Relaxed structures: Cd2Zn3S3Se2

One point defect at a time was put into Cd2Zn3S3Se2: S vacancy (next to 4 Zn); S vacancy (next to 1 Cd and 3 Zn); Cd-on-Zn antisite (site 1 of 3). The perfect cell has 30 atoms. Its lattice was held, and the atoms relaxed.

Cd2Zn3S3Se2 (Cm), relaxed in HSE06:
{"group": "Cm", "cell": {"a": 6.975, "b": 4.027, "c": 16.812, "beta": 97.95}, "sites": [["Cd", "2a", 0.2997, 0.5, 0.399], ["Cd", "2a", 0.3965, 0, 0.1896], ["S", "2a", 0.052, 0.5, 0.656], ["S", "2a", 0.2491, 0.5, 0.2475], ["S", "2a", 0.3457, 0, 0.037], ["Se", "2a", 0.1558, 0, 0.4671], ["Se", "2a", 0.449, 0.5, 0.8471], ["Zn", "2a", 0.0989, 0.5, 0.7969], ["Zn", "2a", 0.2049, 0, 0.6147], ["Zn", "2a", 0.4984, 0.5, 0.995]]}

Cd2Zn3S3Se2 (Cm), relaxed in PBEsol:
{"group": "Cm", "cell": {"a": 6.887, "b": 3.976, "c": 16.644, "beta": 97.93}, "sites": [["Cd", "2a", 0.2997, 0.5, 0.3986], ["Cd", "2a", 0.3961, 0, 0.1886], ["S", "2a", 0.052, 0.5, 0.6563], ["S", "2a", 0.2491, 0.5, 0.2474], ["S", "2a", 0.3455, 0, 0.036], ["Se", "2a", 0.1562, 0, 0.4683], ["Se", "2a", 0.4489, 0.5, 0.8471], ["Zn", "2a", 0.0989, 0.5, 0.7969], ["Zn", "2a", 0.2052, 0, 0.6157], ["Zn", "2a", 0.4985, 0.5, 0.995]]}

A neutral S vacancy (next to 4 Zn) in Cd2Zn3S3Se2 (Cm), 30-atom cell, relaxed in HSE06:
29
Lattice="-6.0409 3.4877 0 6.0409 3.4877 0 -2.0136 -1.1626 -16.6506" pbc="T T T"
S -4.103 4.577 -16.059
S -0.101 4.621 -16.059
S -2.085 1.122 -16.041
Cd -1.995 1.173 -13.485
Cd -4.029 4.618 -13.507
Cd -0.029 4.664 -13.507
S 2.012 3.487 -12.554
S -6.034 3.48 -12.454
S -2.017 3.497 -12.454
Cd 2.146 3.564 -10.048
Cd -5.919 3.454 -9.903
Cd -1.982 3.61 -9.903
Se 0.098 2.382 -8.911
Se -3.894 2.32 -8.709
Se 4.089 2.443 -8.709
Zn 0.569 2.654 -6.581
Zn -3.83 2.179 -6.187
Zn 4 2.569 -6.187
S -3.941 4.645 -5.68
S 0.039 4.727 -5.68
Zn -2.259 1.021 -3.954
Zn 1.888 1.103 -3.315
Zn -0.114 4.571 -3.315
Se -0.216 -0.02 -2.665
Se -2.139 3.311 -2.665
Se 1.93 3.44 -2.562
Zn -2.098 3.392 -0.174
Zn 5.916 3.462 -0.174
Zn 1.952 3.452 -0.105

A neutral S vacancy (next to 4 Zn) in Cd2Zn3S3Se2 (Cm), 30-atom cell, relaxed in PBEsol:
29
Lattice="-5.9643 3.4435 0 5.9643 3.4435 0 -1.9881 -1.1478 -16.4853" pbc="T T T"
S -2.063 1.104 -15.9
S -4.059 4.509 -15.921
S -0.113 4.561 -15.921
Cd -1.968 1.16 -13.363
Cd -3.981 4.555 -13.39
Cd -0.034 4.605 -13.39
S 1.984 3.441 -12.432
S -5.959 3.432 -12.322
S -1.995 3.454 -12.322
Cd 2.132 3.527 -9.95
Cd -5.83 3.395 -9.798
Cd -1.963 3.584 -9.798
Se 0.099 2.353 -8.82
Se -3.829 2.287 -8.576
Se 4.043 2.428 -8.576
Zn 0.588 2.635 -6.519
Zn -3.742 2.131 -6.075
Zn 3.95 2.581 -6.075
S -3.874 4.585 -5.614
S 0.045 4.683 -5.614
Zn -2.241 1.002 -3.964
Zn 1.85 1.085 -3.286
Zn -0.123 4.503 -3.286
Se -0.242 -0.018 -2.656
Se -2.124 3.243 -2.656
Se 1.91 3.399 -2.546
Zn -2.079 3.34 -0.185
Zn 5.829 3.417 -0.185
Zn 1.922 3.405 -0.111

A neutral S vacancy (next to 4 Zn) in Cd2Zn3S3Se2 (Cm), 30-atom cell, relaxed in r2SCAN:
29
Lattice="-6.0061 3.4676 0 6.0061 3.4676 0 -2.002 -1.1559 -16.616" pbc="T T T"
S -4.089 4.542 -16.05
S -0.113 4.591 -16.05
S -2.08 1.111 -16.031
Cd -1.982 1.167 -13.475
Cd -4.009 4.587 -13.5
Cd -0.034 4.638 -13.5
S 1.997 3.465 -12.526
S -6.002 3.457 -12.417
S -2.009 3.477 -12.417
Cd 2.153 3.555 -10.023
Cd -5.869 3.426 -9.87
Cd -1.969 3.607 -9.87
Se 0.106 2.373 -8.876
Se -3.855 2.308 -8.643
Se 4.076 2.443 -8.643
Zn 0.582 2.648 -6.565
Zn -3.785 2.156 -6.132
Zn 3.979 2.58 -6.132
S -3.914 4.622 -5.654
S 0.044 4.702 -5.654
Zn -2.257 1.009 -3.997
Zn 1.867 1.095 -3.308
Zn -0.121 4.537 -3.308
Se -0.231 -0.021 -2.673
Se -2.136 3.278 -2.673
Se 1.92 3.42 -2.566
Zn -2.095 3.363 -0.196
Zn 5.869 3.439 -0.196
Zn 1.934 3.428 -0.124

A neutral S vacancy (next to 1 Cd and 3 Zn) in Cd2Zn3S3Se2 (Cm), 30-atom cell, relaxed in HSE06:
29
Lattice="-6.0409 3.4877 0 6.0409 3.4877 0 -2.0136 -1.1626 -16.6506" pbc="T T T"
Zn -2.029 -0.76 -16.307
S 1.984 1.214 -15.917
S -0.002 4.702 -15.915
Cd -2.022 0.786 -14.109
Cd -4.068 4.49 -13.295
Cd 0.014 4.493 -13.291
S -2.027 3.128 -12.727
S -6.157 3.376 -12.5
S 2.104 3.375 -12.509
Cd -2.032 3.322 -10.19
Cd -6.097 3.424 -9.98
Cd 2.04 3.419 -9.991
Se -4.033 2.279 -8.876
Se -0.028 2.291 -8.875
Se -2.03 5.639 -8.887
Zn -4.042 2.35 -6.422
Zn 4.018 2.323 -6.434
Zn -0.027 2.368 -6.419
S -2.022 1.179 -5.707
S 1.981 1.193 -5.698
S -0.011 4.701 -5.646
Zn -1.984 1.203 -3.374
Zn 1.947 1.21 -3.368
Zn -0.016 4.85 -3.287
Se -2.027 3.57 -2.536
Se 1.992 3.572 -2.527
Se -0.018 0.15 -2.305
Zn -2.548 3.844 -0.207
Zn 2.504 3.838 -0.196

A neutral S vacancy (next to 1 Cd and 3 Zn) in Cd2Zn3S3Se2 (Cm), 30-atom cell, relaxed in PBEsol:
29
Lattice="-5.9643 3.4435 0 5.9643 3.4435 0 -1.9881 -1.1478 -16.4853" pbc="T T T"
Zn -2.005 -0.774 -16.171
S 1.982 1.204 -15.751
S -0.026 4.651 -15.749
Cd -1.999 0.795 -14.046
Cd -4.018 4.445 -13.153
Cd 0.016 4.449 -13.149
S -2 3.068 -12.626
S -0.147 -0.08 -12.391
S 2.11 3.361 -12.397
Cd -2.004 3.261 -10.117
Cd -6.03 3.386 -9.893
Cd 2.026 3.379 -9.902
Se -3.985 2.257 -8.776
Se -0.022 2.267 -8.772
Se -2.002 5.546 -8.787
Zn 3.963 2.294 -6.359
Zn -3.991 2.321 -6.345
Zn -0.027 2.341 -6.34
S -1.998 1.161 -5.646
S 1.954 1.177 -5.632
S -0.012 4.642 -5.585
Zn -1.966 1.182 -3.335
Zn 1.927 1.189 -3.324
Zn -0.016 4.785 -3.253
Se -1.996 3.516 -2.503
Se 1.961 3.52 -2.494
Se -0.02 0.145 -2.274
Zn -2.498 3.782 -0.187
Zn 2.464 3.783 -0.179

A neutral Cd-on-Zn antisite (site 1 of 3) in Cd2Zn3S3Se2 (Cm), 30-atom cell, relaxed in HSE06:
30
Lattice="-6.0409 3.4877 0 6.0409 3.4877 0 -2.0136 -1.1626 -16.6506" pbc="T T T"
S 1.897 1.095 -15.983
S -2.014 1.298 -15.983
S 0.117 4.582 -15.983
Cd -2.015 1.19 -13.454
Cd 1.994 1.151 -13.454
Cd 0.023 4.635 -13.454
S -0.019 -0.011 -12.515
S -2.013 3.51 -12.505
S 2.033 3.477 -12.505
Cd -0.005 -0.003 -10.004
Cd -2.014 3.492 -9.99
Cd 2.017 3.485 -9.99
Se -4.032 2.327 -8.88
Se -0.001 2.32 -8.88
Se 4.03 2.327 -8.868
Zn -4.031 2.328 -6.429
Zn 0 2.321 -6.429
Zn 4.032 2.328 -6.421
S -2.022 1.169 -5.756
S 2.022 1.167 -5.756
S 0.001 4.639 -5.756
Zn -2.034 1.176 -3.417
Zn 2.034 1.174 -3.418
Zn 0.001 4.626 -3.417
Se 0 0 -2.685
Se -2.013 3.489 -2.552
Se 2.014 3.487 -2.552
Cd 0 0 -0.072
Zn -2.014 3.488 -0.082
Zn 2.013 3.487 -0.082

A neutral Cd-on-Zn antisite (site 1 of 3) in Cd2Zn3S3Se2 (Cm), 30-atom cell, relaxed in PBEsol:
30
Lattice="-5.9643 3.4435 0 5.9643 3.4435 0 -1.9881 -1.1478 -16.4853" pbc="T T T"
S 1.865 1.077 -15.836
S -1.989 1.289 -15.836
S 0.122 4.52 -15.836
Cd 1.968 1.136 -13.335
Cd -1.99 1.177 -13.335
Cd 0.024 4.575 -13.335
S -0.02 -0.012 -12.391
S 2.01 3.432 -12.38
S -1.987 3.468 -12.38
Cd -0.006 -0.003 -9.912
Cd -1.989 3.449 -9.897
Cd 1.992 3.44 -9.897
Se -3.981 2.297 -8.773
Se -0.001 2.29 -8.773
Se 3.98 2.298 -8.759
Zn -3.981 2.299 -6.35
Zn 0 2.29 -6.35
Zn 3.982 2.299 -6.34
S -1.997 1.155 -5.695
S 1.996 1.153 -5.695
S 0.002 4.58 -5.695
Zn -2.009 1.162 -3.385
Zn 2.009 1.16 -3.385
Zn 0.002 4.566 -3.385
Se 0 0 -2.661
Se -1.988 3.445 -2.527
Se 1.989 3.443 -2.527
Cd -0.001 0 -0.069
Zn -1.989 3.443 -0.087
Zn 1.988 3.443 -0.087

A neutral Cd-on-Zn antisite (site 1 of 3) in Cd2Zn3S3Se2 (Cm), 30-atom cell, relaxed in r2SCAN:
30
Lattice="-6.0061 3.4676 0 6.0061 3.4676 0 -2.002 -1.1559 -16.616" pbc="T T T"
S 1.873 1.081 -15.967
S -2.003 1.305 -15.967
S 0.129 4.548 -15.967
Cd 1.981 1.144 -13.444
Cd -2.004 1.186 -13.444
Cd 0.025 4.607 -13.444
S -0.021 -0.012 -12.486
S -2.001 3.492 -12.475
S 2.024 3.456 -12.475
Cd -0.006 -0.003 -9.982
Cd -2.003 3.473 -9.967
Cd 2.006 3.464 -9.967
Se -4.009 2.314 -8.836
Se -0.001 2.307 -8.836
Se 4.007 2.314 -8.822
Zn -4.009 2.315 -6.401
Zn 0 2.306 -6.401
Zn 4.009 2.315 -6.391
S -2.011 1.163 -5.734
S 2.011 1.161 -5.735
S 0.001 4.612 -5.734
Zn -2.023 1.169 -3.412
Zn 2.022 1.168 -3.413
Zn 0.001 4.599 -3.412
Se 0 0 -2.687
Se -2.002 3.469 -2.552
Se 2.003 3.467 -2.552
Cd 0 0 -0.077
Zn -2.002 3.468 -0.099
Zn 2.002 3.467 -0.099
